Relaxed structures: Sn5Pb2Si3

Biaxial strain was applied to Sn5Pb2Si3 in the (001) plane. Positive strain is tensile. Indices refer to the conventional cell of the ordered crystal (Imm2). On the tetragonal axes of the simpler crystal in which Pb and Sn aren't told apart, (001) is of the type {001}. The atoms and the rest of the lattice relaxed, so that the only stress is the imposed one.

Sn5Pb2Si3 (Imm2), -0.5% biaxial strain in the (001) plane, relaxed in r2SCAN (VASP):
{"group": "Imm2", "cell": {"a": 4.338, "b": 4.426, "c": 32.385}, "sites": [["Pb", "2a", 0, 0, 0.3141], ["Pb", "2b", 0, 0.5, 0.7513], ["Si", "2a", 0, 0, 0.4889], ["Si", "2a", 0, 0, 0.9164], ["Si", "2b", 0, 0.5, 0.9519], ["Sn", "2a", 0, 0, 0.0877], ["Sn", "2a", 0, 0, 0.6952], ["Sn", "2b", 0, 0.5, 0.1405], ["Sn", "2b", 0, 0.5, 0.3707], ["Sn", "2b", 0, 0.5, 0.5333]]}

Sn5Pb2Si3 (Imm2), -0.5% biaxial strain in the (001) plane, relaxed in PBEsol (VASP):
{"group": "Imm2", "cell": {"a": 4.329, "b": 4.408, "c": 32.149}, "sites": [["Pb", "2a", 0, 0, 0.7517], ["Pb", "2b", 0, 0.5, 0.3146], ["Si", "2a", 0, 0, 0.952], ["Si", "2b", 0, 0.5, 0.4881], ["Si", "2b", 0, 0.5, 0.9173], ["Sn", "2a", 0, 0, 0.1401], ["Sn", "2a", 0, 0, 0.3717], ["Sn", "2a", 0, 0, 0.5324], ["Sn", "2b", 0, 0.5, 0.087], ["Sn", "2b", 0, 0.5, 0.6951]]}

Sn5Pb2Si3 (Imm2), +0.5% biaxial strain in the (001) plane, relaxed in r2SCAN (VASP):
{"group": "Imm2", "cell": {"a": 4.382, "b": 4.47, "c": 32.035}, "sites": [["Pb", "2a", 0, 0, 0.3142], ["Pb", "2b", 0, 0.5, 0.7514], ["Si", "2a", 0, 0, 0.4887], ["Si", "2a", 0, 0, 0.9165], ["Si", "2b", 0, 0.5, 0.9519], ["Sn", "2a", 0, 0, 0.0876], ["Sn", "2a", 0, 0, 0.6953], ["Sn", "2b", 0, 0.5, 0.1405], ["Sn", "2b", 0, 0.5, 0.3708], ["Sn", "2b", 0, 0.5, 0.5331]]}

Sn5Pb2Si3 (Imm2), +0.5% biaxial strain in the (001) plane, relaxed in PBEsol (VASP):
{"group": "Imm2", "cell": {"a": 4.372, "b": 4.453, "c": 31.748}, "sites": [["Pb", "2a", 0, 0, 0.3148], ["Pb", "2b", 0, 0.5, 0.7519], ["Si", "2a", 0, 0, 0.4877], ["Si", "2a", 0, 0, 0.9177], ["Si", "2b", 0, 0.5, 0.9519], ["Sn", "2a", 0, 0, 0.0868], ["Sn", "2a", 0, 0, 0.6952], ["Sn", "2b", 0, 0.5, 0.14], ["Sn", "2b", 0, 0.5, 0.372], ["Sn", "2b", 0, 0.5, 0.532]]}

Sn5Pb2Si3 (Imm2), +1% biaxial strain in the (001) plane, relaxed in r2SCAN (VASP):
{"group": "Imm2", "cell": {"a": 4.403, "b": 4.492, "c": 31.86}, "sites": [["Pb", "2a", 0, 0, 0.7515], ["Pb", "2b", 0, 0.5, 0.3143], ["Si", "2a", 0, 0, 0.9518], ["Si", "2b", 0, 0.5, 0.4885], ["Si", "2b", 0, 0.5, 0.9166], ["Sn", "2a", 0, 0, 0.1405], ["Sn", "2a", 0, 0, 0.3709], ["Sn", "2a", 0, 0, 0.5329], ["Sn", "2b", 0, 0.5, 0.0876], ["Sn", "2b", 0, 0.5, 0.6954]]}

Sn5Pb2Si3 (Imm2), +1% biaxial strain in the (001) plane, relaxed in PBEsol (VASP):
{"group": "Imm2", "cell": {"a": 4.394, "b": 4.475, "c": 31.545}, "sites": [["Pb", "2a", 0, 0, 0.315], ["Pb", "2b", 0, 0.5, 0.7519], ["Si", "2a", 0, 0, 0.4875], ["Si", "2a", 0, 0, 0.9179], ["Si", "2b", 0, 0.5, 0.9519], ["Sn", "2a", 0, 0, 0.0867], ["Sn", "2a", 0, 0, 0.6952], ["Sn", "2b", 0, 0.5, 0.14], ["Sn", "2b", 0, 0.5, 0.3722], ["Sn", "2b", 0, 0.5, 0.5317]]}

Sn5Pb2Si3 (Imm2), +1% biaxial strain in the (001) plane, other dimensions held, relaxed in r2SCAN (VASP):
{"group": "Imm2", "cell": {"a": 4.403, "b": 4.492, "c": 32.209}, "sites": [["Pb", "2a", 0, 0, 0.7513], ["Pb", "2b", 0, 0.5, 0.3142], ["Si", "2a", 0, 0, 0.9519], ["Si", "2b", 0, 0.5, 0.4888], ["Si", "2b", 0, 0.5, 0.9165], ["Sn", "2a", 0, 0, 0.1404], ["Sn", "2a", 0, 0, 0.3708], ["Sn", "2a", 0, 0, 0.5332], ["Sn", "2b", 0, 0.5, 0.0877], ["Sn", "2b", 0, 0.5, 0.6952]]}

Sn5Pb2Si3 (Imm2), +1% biaxial strain in the (001) plane, other dimensions held, relaxed in PBEsol (VASP):
{"group": "Imm2", "cell": {"a": 4.394, "b": 4.475, "c": 31.95}, "sites": [["Pb", "2a", 0, 0, 0.7517], ["Pb", "2b", 0, 0.5, 0.3148], ["Si", "2a", 0, 0, 0.952], ["Si", "2b", 0, 0.5, 0.4879], ["Si", "2b", 0, 0.5, 0.9176], ["Sn", "2a", 0, 0, 0.14], ["Sn", "2a", 0, 0, 0.3719], ["Sn", "2a", 0, 0, 0.5322], ["Sn", "2b", 0, 0.5, 0.0869], ["Sn", "2b", 0, 0.5, 0.695]]}
